Crystal record: Pb4Sn3Ge (P-43m)

Pb4Sn3Ge was modelled from SiSn (F-43m; itself made from Si by substitution) by replacing 25% of the Sn by Ge in an ordered pattern, then replacing Si by Pb.

r2SCAN: meta-GGA DFT (VASP), gave the structure
PBEsol: plane-wave DFT (GPAW), relaxed for itself
MACE-MPA-0: machine-learned potential, relaxed for itself

Computing times, on virtual CPUs of a shared AMD EPYC server
Method | k-points | One run
r2SCAN (VASP) | 6×6×6 | not given
r2SCAN (GPAW) | 6×6×6 | 8.2 min on 8 CPUs
PBEsol (GPAW) | 6×6×6 | 3.5 min on 2 CPUs
rSCAN (VASP) | 6×6×6 | not given
MACE-MPA-0 | n/a | under 1 s on 1 CPU
One run is the wall time to compute the 8-atom cell from scratch, at fixed geometry with those k-points, plus any analysis of its bands, orbitals and charges, which differs between methods.

The density of states is a broadened average over interpolated bands, and can be 20% or more from the value at the Fermi level itself.

{"space_group": "P-43m (No. 215)", "abc_angstrom": [6.66, 6.66, 6.66], "angles": [90, 90, 90], "sites": [["Pb", "4e", 0.2583, 0.2583, 0.7417], ["Ge", "1b", 0.5, 0.5, 0.5], ["Sn", "3d", 0, 0, 0.5]]}

Property | Method and value
Formation energy (eV/atom) | r2SCAN gives 0.158, PBEsol gives 0.205, MACE-MPA-0 gives 0.213
Volume per atom (Å³) | r2SCAN gives 36.93, PBEsol gives 36.08, MACE-MPA-0 gives 37.36
Bulk modulus (GPa) | MACE-MPA-0 gives 28
Density of states at E_F (states/eV per atom) | r2SCAN gives 0.17, PBEsol gives 0.19

It has no band gap in r2SCAN, and the states at the Fermi level are mainly Sn p and Pb p.

At 0 K, MACE-MPA-0 finds no imaginary vibration in a supercell of 64 atoms. In r2SCAN it is unstable against its elements.